Relaxed structures: In3GaO6

In In3GaO6, one In atom in 12 (site 3 of 3) was replaced by Ge, Sn or W. All runs used one cell of 40 atoms, in which the atoms and the lattice relaxed.

Ge substituting for In (site 3 of 3) in In3GaO6 (R3), 1 in 12, relaxed in PBE (VASP):
{"group": "R3", "cell": {"a": 10.883, "c": 14.437}, "sites": [["Ga", "3a", 0, 0, 0.3539], ["Ga", "9b", 0.0088, 0.5089, 0.3589], ["Ge", "3a", 0, 0, 0.8494], ["In", "3a", 0, 0, 0.1397], ["In", "3a", 0, 0, 0.6355], ["In", "9b", 0.0019, 0.5035, 0.8589], ["In", "9b", 0.0067, 0.5031, 0.6417], ["In", "9b", 0.1637, 0.3344, 0.4733], ["O", "9b", 0.0004, 0.1447, 0.2549], ["O", "9b", 0.0022, 0.8162, 0.0838], ["O", "9b", 0.0033, 0.3134, 0.0797], ["O", "9b", 0.0049, 0.6411, 0.2579], ["O", "9b", 0.0083, 0.8596, 0.7512], ["O", "9b", 0.0227, 0.1981, 0.589], ["O", "9b", 0.1607, 0.0137, 0.9071], ["O", "9b", 0.1729, 0.1542, 0.4174]]}

Sn substituting for In (site 3 of 3) in In3GaO6 (R3), 1 in 12, relaxed in PBE (VASP):
{"group": "R3", "cell": {"a": 10.938, "c": 14.476}, "sites": [["Ga", "3a", 0, 0, 0.3525], ["Ga", "9b", 0.0018, 0.5021, 0.3544], ["In", "3a", 0, 0, 0.1391], ["In", "3a", 0, 0, 0.6364], ["In", "9b", 0.0009, 0.5012, 0.6431], ["In", "9b", 0.0019, 0.5022, 0.8588], ["In", "9b", 0.0029, 0.4997, 0.1384], ["O", "9b", 0.0022, 0.1444, 0.2545], ["O", "9b", 0.0037, 0.8177, 0.0827], ["O", "9b", 0.0041, 0.6428, 0.2557], ["O", "9b", 0.0044, 0.3167, 0.081], ["O", "9b", 0.0108, 0.8553, 0.7503], ["O", "9b", 0.0221, 0.195, 0.5882], ["O", "9b", 0.1719, 0.1518, 0.4166], ["O", "9b", 0.1751, 0.4877, 0.5829], ["Sn", "3a", 0, 0, 0.8522]]}

W substituting for In (site 3 of 3) in In3GaO6 (R3), 1 in 12, spin-polarized, relaxed in PBE (VASP):
{"group": "R3", "cell": {"a": 10.969, "c": 14.52}, "sites": [["Ga", "3a", 0, 0, 0.3526], ["Ga", "9b", 0.0098, 0.5103, 0.3596], ["In", "3a", 0, 0, 0.1392], ["In", "3a", 0, 0, 0.6303], ["In", "9b", 0.0028, 0.502, 0.6446], ["In", "9b", 0.0039, 0.5052, 0.8607], ["In", "9b", 0.0067, 0.4996, 0.1384], ["O", "9b", 0.0006, 0.144, 0.2553], ["O", "9b", 0.0017, 0.3126, 0.0801], ["O", "9b", 0.0023, 0.8162, 0.0834], ["O", "9b", 0.0028, 0.6384, 0.2574], ["O", "9b", 0.0047, 0.8556, 0.7499], ["O", "9b", 0.0222, 0.1978, 0.5893], ["O", "9b", 0.1601, 0.0101, 0.907], ["O", "9b", 0.1724, 0.1501, 0.418], ["W", "3a", 0, 0, 0.8464]]}
